Relaxed structures: Mo5Ge3

In Mo5Ge3, one Ge atom in 12 (next to 10 Mo) was replaced by Zn or Bi. All runs used one cell of 32 atoms, in which the atoms and the lattice relaxed.

Mo5Ge3 (C2/c), relaxed in r2SCAN:
{"group": "C2/c", "cell": {"a": 11.025, "b": 9.847, "c": 4.959, "beta": 116.73}, "sites": [["Ge", "4e", 0, 0.0001, 0.25], ["Ge", "8f", 0.1678, 0.3322, 0.6675], ["Mo", "4e", 0, 0.5, 0.75], ["Mo", "8f", 0.0775, 0.2299, 0.0774], ["Mo", "8f", 0.2299, 0.0776, 0.7303]]}

Mo5Ge3 (C2/c), relaxed in PBEsol:
{"group": "C2/c", "cell": {"a": 10.966, "b": 9.796, "c": 4.933, "beta": 116.72}, "sites": [["Ge", "4e", 0, 0.0001, 0.25], ["Ge", "8f", 0.1681, 0.3319, 0.6678], ["Mo", "4e", 0, 0.5, 0.25], ["Mo", "8f", 0.0771, 0.2297, 0.0768], ["Mo", "8f", 0.2297, 0.0772, 0.7301]]}

Mo5Ge3 (C2/c), relaxed in HSE06:
{"group": "C2/c", "cell": {"a": 10.974, "b": 9.805, "c": 4.932, "beta": 116.7}, "sites": [["Ge", "4e", 0, 0, 0.25], ["Ge", "8f", 0.1677, 0.3323, 0.6674], ["Mo", "4e", 0, 0.5, 0.75], ["Mo", "8f", 0.0781, 0.2306, 0.0781], ["Mo", "8f", 0.2306, 0.0781, 0.731]]}

Zn substituting for Ge (next to 10 Mo) in Mo5Ge3 (C2/c), 1 in 12, relaxed in r2SCAN:
32
Lattice="-4.9264 -4.9268 -2.4779 4.917 -4.9174 -2.4777 0.0002 -0.001 9.913" pbc="T T T"
Mo 0.757 -7.577 -2.473
Ge -1.661 -6.575 -2.505
Mo 2.633 -5.699 -2.471
Mo -0.001 -4.922 -1.25
Ge 4.905 -4.915 -1.241
Mo -0.773 -7.584 0.003
Ge 1.643 -6.576 0.006
Mo -2.664 -5.692 0.006
Mo 2.639 -4.157 -0.01
Ge -1.653 -3.282 0
Mo 0.756 -2.271 -0.007
Mo -0.009 -4.93 1.24
Ge 4.911 -4.922 1.24
Mo 0.751 -7.587 2.475
Ge -1.659 -6.58 2.508
Mo 2.648 -5.685 2.479
Mo -2.663 -4.169 2.472
Ge 1.646 -3.27 2.468
Mo -0.772 -2.268 2.476
Mo 0 -4.913 3.715
Mo -0.736 -7.553 4.957
Ge 1.649 -6.564 4.954
Mo -2.635 -5.655 4.959
Mo 2.646 -4.157 4.962
Ge -1.651 -3.261 4.956
Mo 0.765 -2.28 4.964
Mo 0.01 -4.905 6.207
Ge 4.908 -4.926 6.197
Ge 0.002 -0.016 6.199
Mo -2.665 -4.158 7.436
Zn 1.671 -3.25 7.44
Mo -0.775 -2.286 7.438

Zn substituting for Ge (next to 10 Mo) in Mo5Ge3 (C2/c), 1 in 12, relaxed in PBEsol:
32
Lattice="-4.9009 -4.901 -2.4654 4.892 -4.8923 -2.465 0.0004 0.0002 9.8605" pbc="T T T"
Mo 0.749 -7.541 -2.462
Ge -1.654 -6.544 -2.49
Mo 2.622 -5.665 -2.459
Mo 0 -4.896 -1.244
Ge 4.88 -4.89 -1.235
Mo -0.764 -7.546 0.002
Ge 1.638 -6.545 0.005
Mo -2.653 -5.657 0.005
Mo 2.629 -4.139 -0.011
Ge -1.648 -3.262 -0.001
Mo 0.749 -2.256 -0.008
Mo -0.008 -4.904 1.233
Ge 4.886 -4.897 1.233
Mo 0.745 -7.548 2.462
Ge -1.653 -6.549 2.491
Mo 2.636 -5.65 2.465
Mo -2.65 -4.15 2.46
Ge 1.641 -3.249 2.456
Mo -0.763 -2.254 2.463
Mo -0.001 -4.887 3.696
Mo -0.731 -7.516 4.93
Ge 1.644 -6.533 4.927
Mo -2.624 -5.624 4.932
Mo 2.636 -4.139 4.936
Ge -1.645 -3.24 4.93
Mo 0.757 -2.265 4.937
Mo 0.011 -4.879 6.174
Ge 4.883 -4.9 6.163
Ge 0.002 -0.016 6.166
Mo -2.654 -4.139 7.395
Zn 1.664 -3.231 7.4
Mo -0.766 -2.271 7.398

Zn substituting for Ge (next to 10 Mo) in Mo5Ge3 (C2/c), 1 in 12, relaxed in HSE06:
32
Lattice="-4.9075 -4.9078 -2.4641 4.8958 -4.8961 -2.4642 -0.0001 -0.0031 9.8626" pbc="T T T"
Mo 0.76 -7.538 -2.459
Ge -1.656 -6.548 -2.487
Mo 2.611 -5.685 -2.457
Mo -0.003 -4.904 -1.241
Ge 4.881 -4.894 -1.235
Mo -0.778 -7.549 0.004
Ge 1.633 -6.548 0.01
Mo -2.65 -5.676 0.008
Mo 2.619 -4.132 -0.007
Ge -1.646 -3.274 0.001
Mo 0.757 -2.267 -0.004
Mo -0.008 -4.909 1.234
Ge 4.888 -4.904 1.234
Mo 0.753 -7.55 2.463
Ge -1.65 -6.552 2.491
Mo 2.628 -5.673 2.468
Mo -2.647 -4.147 2.46
Ge 1.637 -3.26 2.456
Mo -0.777 -2.268 2.464
Mo -0.002 -4.894 3.698
Mo -0.737 -7.512 4.933
Ge 1.639 -6.535 4.928
Mo -2.614 -5.636 4.935
Mo 2.628 -4.133 4.935
Ge -1.643 -3.251 4.93
Mo 0.77 -2.279 4.936
Mo 0.008 -4.889 6.176
Ge 0.002 -0.019 6.168
Mo -2.646 -4.135 7.4
Zn 1.663 -3.238 7.403
Mo -0.784 -2.287 7.401
Ge -0.008 -0.01 8.63

Bi substituting for Ge (next to 10 Mo) in Mo5Ge3 (C2/c), 1 in 12, relaxed in r2SCAN:
32
Lattice="-4.9832 -4.9809 -2.4915 4.94 -4.9357 -2.4954 -0.004 -0.0023 9.9783" pbc="T T T"
Mo 0.739 -7.647 -2.472
Ge -1.739 -6.663 -2.483
Mo 2.68 -5.85 -2.48
Ge -0.04 -9.911 -1.245
Mo -0.081 -5.035 -1.243
Ge 4.916 -4.927 -1.241
Mo -0.788 -7.639 0.002
Ge 1.63 -6.622 -0.003
Mo -2.723 -5.731 -0.008
Ge -1.672 -3.359 -0.003
Mo 2.662 -4.217 0.087
Mo 0.719 -2.267 0.089
Mo -0.017 -4.969 1.268
Mo 0.768 -7.636 2.482
Ge -1.685 -6.631 2.487
Mo 2.64 -5.723 2.483
Mo -2.698 -4.192 2.486
Ge 1.659 -3.275 2.502
Mo -0.8 -2.295 2.493
Ge -4.969 -4.991 3.735
Mo -0.026 -4.942 3.72
Mo 2.703 -4.183 4.906
Mo 0.753 -2.247 4.908
Mo -0.65 -7.628 4.97
Ge 1.629 -6.557 4.999
Mo -2.673 -5.576 4.99
Ge -1.64 -3.255 4.998
Mo -0.102 -5.016 6.239
Mo -2.723 -4.184 7.497
Bi 1.681 -3.258 7.479
Mo -0.901 -2.258 7.491
Ge -0.007 -0.017 8.729

Bi substituting for Ge (next to 10 Mo) in Mo5Ge3 (C2/c), 1 in 12, relaxed in PBEsol:
32
Lattice="-4.9559 -4.9535 -2.4767 4.9135 -4.9087 -2.4816 -0.0049 -0.0032 9.9229" pbc="T T T"
Mo 0.73 -7.605 -2.459
Ge -1.731 -6.627 -2.469
Mo 2.672 -5.807 -2.467
Ge -0.04 -9.857 -1.237
Mo -0.08 -5.007 -1.233
Ge 4.89 -4.898 -1.235
Mo -0.782 -7.601 0.004
Ge 1.624 -6.59 -0.003
Mo -2.711 -5.699 -0.005
Ge -1.67 -3.338 -0.003
Mo 2.648 -4.197 0.082
Mo 0.708 -2.252 0.084
Mo -0.018 -4.943 1.26
Mo 0.758 -7.599 2.466
Ge -1.678 -6.599 2.476
Mo 2.63 -5.685 2.47
Mo -2.685 -4.175 2.472
Ge 1.651 -3.256 2.488
Mo -0.79 -2.279 2.481
Ge -4.942 -4.964 3.715
Mo -0.026 -4.916 3.702
Mo -0.65 -7.586 4.944
Mo 2.689 -4.168 4.885
Mo 0.745 -2.236 4.885
Ge 1.624 -6.529 4.971
Mo -2.658 -5.548 4.959
Ge -1.636 -3.234 4.971
Mo -0.101 -4.988 6.204
Bi 1.672 -3.241 7.439
Mo -0.885 -2.241 7.449
Mo -2.71 -4.166 7.458
Ge -0.004 -0.015 8.68

Bi substituting for Ge (next to 10 Mo) in Mo5Ge3 (C2/c), 1 in 12, relaxed in HSE06:
32
Lattice="-4.9586 -4.9564 -2.4782 4.9201 -4.9171 -2.4799 -0.0018 -0.0016 9.9192" pbc="T T T"
Mo 0.745 -7.614 -2.459
Ge -1.727 -6.634 -2.474
Mo 2.658 -5.832 -2.466
Mo -0.077 -5.013 -1.24
Ge 4.895 -4.913 -1.234
Mo -0.779 -7.597 -0.002
Ge 1.628 -6.591 -0.005
Mo -2.701 -5.7 -0.012
Ge -1.658 -3.342 -0.002
Mo 2.648 -4.193 0.088
Mo 0.727 -2.263 0.087
Ge -4.955 -4.953 1.243
Mo -0.013 -4.947 1.263
Mo 0.777 -7.594 2.471
Ge -1.674 -6.6 2.473
Mo 2.623 -5.71 2.468
Mo -2.677 -4.167 2.474
Ge 1.657 -3.258 2.489
Mo -0.8 -2.294 2.478
Ge -4.946 -4.963 3.713
Mo -0.022 -4.919 3.696
Mo -0.645 -7.594 4.937
Mo 2.688 -4.157 4.877
Mo 0.757 -2.24 4.884
Ge 1.624 -6.526 4.971
Mo -2.657 -5.556 4.96
Ge -1.627 -3.245 4.967
Mo -0.095 -4.993 6.205
Bi 1.677 -3.245 7.436
Mo -0.903 -2.261 7.445
Mo -2.702 -4.156 7.45
Ge -0.009 -0.019 8.677
